KRbCd2O3 (R-3m)

KRbCd2O3 was derived from Rb2Sn2O3 (R-3m) by replacing 50% of the Rb by K in an ordered pattern, then replacing Sn by Cd.

How was it computed?
Structure relaxed by PBE in the program VASP. Also run on that structure: the hybrid HSEsol (our DFT code). Relaxed separately: the machine-learned potential MACE-MPA-0 and r2SCAN (our DFT code).

Computing times, on virtual CPUs of a shared Intel Xeon (Granite Rapids) server
Method | k-points | One run
PBE (VASP) | 7×7×7 | not given
r2SCAN (our DFT code) | 7×7×7 | 43 s on 1 CPU
HSEsol (our DFT code) | 4×4×4 | 2.1 min on 2 CPUs
MACE-MPA-0 | n/a | under 1 s on 1 CPU
One run is the wall time to compute the 7-atom cell from scratch, at fixed geometry with those k-points, plus any analysis of its bands, orbitals and charges, which differs between methods.

A machine-learned potential finds that this structure, once disturbed, distorts and gains at least 197 meV per atom.

What does the calculation predict?
Property | Method and value
Band gap (eV) | PBE gives 0.00, HSEsol gives 0.83, r2SCAN gives 0.00
Formation energy (eV/atom) | PBE gives −0.780, MACE-MPA-0 gives −0.886, r2SCAN gives −0.873
Volume per atom (Å³) | PBE gives 29.92, MACE-MPA-0 gives 30.35, r2SCAN gives 27.60
Highest TO phonon at Γ (cm⁻¹) | MACE-MPA-0 gives 644

It has no band gap in PBE. LDA in our DFT code disagrees on the volume per atom, giving 24.94 Å³.

What is known of its stability?
At 0 K, PBE in our DFT code finds it unstable, with imaginary vibration at the zone centre (down to 168i cm⁻¹).

Where are the atoms?
{"space_group": "R-3m (No. 166, hexagonal axes)", "abc_angstrom": [6.905, 6.905, 15.218], "angles": [90, 90, 120], "sites": [["O", "9d", 0, 0.5, 0.5], ["K", "3b", 0, 0, 0.5], ["Rb", "3a", 0, 0, 0], ["Cd", "6c", 0, 0, 0.208]]}

K has 6 O at 3.45 Å.